Relaxed structures: Si7C

In Si7C, one Si atom in 28 (site 2 of 7) was replaced by Mg or As. All runs used one cell of 32 atoms, in which the atoms and the lattice relaxed.

Si7C (Pm), relaxed in r2SCAN+SOC:
{"group": "Pm", "cell": {"a": 6.039, "b": 3.624, "c": 6.336, "beta": 90.41}, "sites": [["C", "1a", 0.0606, 0, 0.8337], ["Si", "1a", 0.3827, 0, 0.8344], ["Si", "1a", 0.5689, 0, 0.1525], ["Si", "1a", 0.9547, 0, 0.1241], ["Si", "1b", 0.0671, 0.5, 0.3323], ["Si", "1b", 0.4528, 0.5, 0.3378], ["Si", "1b", 0.5584, 0.5, 0.6845], ["Si", "1b", 0.9547, 0.5, 0.7007]]}

Mg substituting for Si (site 2 of 7) in Si7C (Pm), 1 in 28, relaxed in r2SCAN:
32
Lattice="-6.1009 0 6.0911 6.2037 0 6.186 6.1523 7.2339 0.0474" pbc="T T T"
C 0.018 0 1.033
Si 2.355 3.651 1.001
Si 5.761 5.453 1.849
Si 3.395 5.429 2.059
Si 2.831 1.801 3.835
Si 0.458 1.813 4.044
Si 6.611 5.421 4.092
Si 2.835 5.556 4.297
Si 3.503 0 5.074
Si 3.574 3.557 5.138
Si -0.216 3.642 5.329
Si -0.176 0 5.379
Si 5.936 3.592 5.376
Si -2.508 0 5.733
Si 2.458 0 7.136
Si 2.407 3.583 7.139
C 0.463 3.658 7.135
C 0.536 0 7.16
C 6.615 3.576 7.182
Si -2.438 1.831 7.704
Si 3.714 5.403 7.751
Mg -4.184 0 7.978
Si -0.079 1.841 7.952
Si 5.813 1.781 7.987
Si 6.073 5.392 7.999
Si 3.446 1.805 8.197
Si 2.882 5.433 9.973
Si 0.559 1.772 10.252
Si 6.711 5.462 10.299
Si 2.887 1.678 10.435
Si 3.625 3.677 11.277
Si -0.292 0 11.485

Mg substituting for Si (site 2 of 7) in Si7C (Pm), 1 in 28, relaxed in PBEsol:
32
Lattice="-6.0635 0 6.0524 6.1985 0 6.1795 6.131 7.1897 0.0635" pbc="T T T"
C 0.012 0 1.032
Si 2.325 3.621 1.009
Si 5.748 5.406 1.842
Mg 1.878 0 1.96
Si 3.388 5.388 2.061
Si 2.841 1.805 3.798
Si 0.468 1.807 4.022
Si 6.599 5.382 4.085
Si 2.844 5.546 4.301
Si 3.498 0 5.053
Si 3.58 3.537 5.138
Si -0.199 3.624 5.321
Si -0.157 0 5.363
Si 5.932 3.565 5.385
Si -2.482 0 5.766
C 0.547 0 7.142
Si 2.46 0 7.112
Si 2.393 3.569 7.125
C 0.468 3.652 7.121
C 6.599 3.538 7.185
Si -2.392 1.806 7.625
Si 3.739 5.384 7.689
Si -0.036 1.828 7.908
Si 5.815 1.784 7.958
Si 6.095 5.362 7.971
Si 3.456 1.802 8.177
Si 2.909 5.385 9.914
Si 0.589 1.759 10.204
Si 6.72 5.431 10.268
Si 2.911 1.643 10.417
Si 3.648 3.653 11.254
Si -0.267 0 11.445

Mg substituting for Si (site 2 of 7) in Si7C (Pm), 1 in 28, relaxed in r2SCAN+SOC:
32
Lattice="-6.0974 0 6.0887 6.2011 0 6.1846 6.1493 7.2375 0.0479" pbc="T T T"
C 0.02 0 1.033
Si 2.354 3.656 1
Si 5.761 5.456 1.848
Si 3.395 5.433 2.058
Si 2.83 1.801 3.834
Si 0.458 1.814 4.044
Si 6.607 5.424 4.092
Si 2.836 5.558 4.296
Si 3.503 0 5.073
Si 3.572 3.558 5.135
Si -0.215 3.644 5.327
Si -0.177 0 5.378
Si 5.934 3.593 5.375
Si -2.51 0 5.733
Si 2.457 0 7.134
Si 2.406 3.582 7.137
C 0.463 3.66 7.133
C 0.535 0 7.158
C 6.612 3.578 7.181
Si -2.439 1.834 7.699
Si 3.711 5.404 7.747
Si -0.079 1.843 7.949
Mg -4.181 0 7.978
Si 5.813 1.782 7.985
Si 6.07 5.395 7.997
Si 3.446 1.804 8.195
Si 2.882 5.437 9.971
Si 0.56 1.774 10.248
Si 6.709 5.464 10.296
Si 2.888 1.68 10.433
Si 3.624 3.679 11.272
Si -0.288 0 11.48

As substituting for Si (site 2 of 7) in Si7C (Pm), 1 in 28, relaxed in r2SCAN:
32
Lattice="-6.0167 0 6.2943 6.0497 0 6.3254 6.0332 7.3311 0.0156" pbc="T T T"
Si 2.296 3.684 1.045
C 0.339 0 1.052
Si -0.256 1.857 1.875
Si 5.777 5.474 1.891
Si 3.398 1.907 2.025
Si 3.376 5.501 2.002
Si 0.393 1.837 4.219
Si 2.722 1.822 4.204
Si 2.721 5.478 4.193
Si 6.426 5.494 4.235
Si -2.558 0 5.265
Si 3.444 3.657 5.348
Si 3.446 0 5.359
Si -0.236 0 5.529
Si -0.259 3.663 5.529
Si 5.774 3.668 5.545
As -3.628 0 7.353
C 0.378 0 7.369
Si 2.326 0 7.374
Si 2.313 3.647 7.355
C 0.376 3.655 7.366
C 6.41 3.677 7.381
Si -0.219 1.836 8.178
Si 5.814 5.495 8.194
Si 3.393 1.83 8.312
Si 3.414 5.424 8.335
Si 0.41 1.84 10.53
Si 2.737 1.853 10.502
Si 2.738 5.509 10.514
Si 6.443 5.492 10.546
Si 3.461 3.674 11.658
Si -0.24 0 11.818

As substituting for Si (site 2 of 7) in Si7C (Pm), 1 in 28, relaxed in PBEsol:
32
Lattice="-5.9889 0 6.2711 6.0368 0 6.3164 6.0128 7.3009 0.0227" pbc="T T T"
Si 2.275 3.672 1.045
C 0.342 0 1.061
Si -0.242 1.844 1.86
Si 5.771 5.456 1.883
Si 3.395 1.906 2.014
Si 3.377 5.48 1.987
Si 0.39 1.829 4.206
Si 2.721 1.812 4.19
Si 2.72 5.452 4.175
Si 6.403 5.472 4.228
Si -2.542 0 5.246
Si 3.44 3.641 5.344
Si 3.443 0 5.36
Si -0.225 0 5.528
Si -0.248 3.648 5.528
Si 5.764 3.652 5.55
As -3.611 0 7.332
Si 2.299 3.629 7.339
C 0.373 0 7.365
Si 2.31 0 7.363
C 0.374 3.64 7.36
C 6.387 3.661 7.383
Si -0.202 1.828 8.15
Si 5.811 5.473 8.172
Si 3.4 1.821 8.281
Si 3.419 5.395 8.307
Si 0.414 1.832 10.5
Si 2.744 1.849 10.469
Si 2.745 5.489 10.484
Si 6.427 5.469 10.522
Si 3.464 3.66 11.637
Si -0.219 0 11.803

As substituting for Si (site 2 of 7) in Si7C (Pm), 1 in 28, relaxed in r2SCAN+SOC:
32
Lattice="-6.0171 0 6.2912 6.0502 0 6.3224 6.0336 7.3333 0.0156" pbc="T T T"
Si 2.296 3.686 1.045
C 0.339 0 1.052
Si -0.255 1.857 1.875
Si 5.778 5.476 1.89
Si 3.398 1.908 2.023
Si 3.377 5.503 2
Si 0.394 1.838 4.218
Si 2.723 1.823 4.202
Si 2.721 5.479 4.191
Si 6.428 5.495 4.234
Si -2.559 0 5.262
Si 3.445 3.658 5.346
Si 3.446 0 5.357
Si -0.236 0 5.525
Si -0.259 3.665 5.527
Si 5.774 3.668 5.542
As -3.628 0 7.349
C 0.377 0 7.365
Si 2.325 0 7.371
Si 2.312 3.648 7.352
C 0.376 3.656 7.363
C 6.41 3.678 7.378
Si -0.219 1.837 8.174
Si 5.815 5.497 8.189
Si 3.393 1.831 8.307
Si 3.414 5.426 8.33
Si 0.41 1.84 10.526
Si 2.737 1.854 10.497
Si 2.739 5.511 10.509
Si 6.444 5.494 10.541
Si 3.461 3.675 11.653
Si -0.24 0 11.813
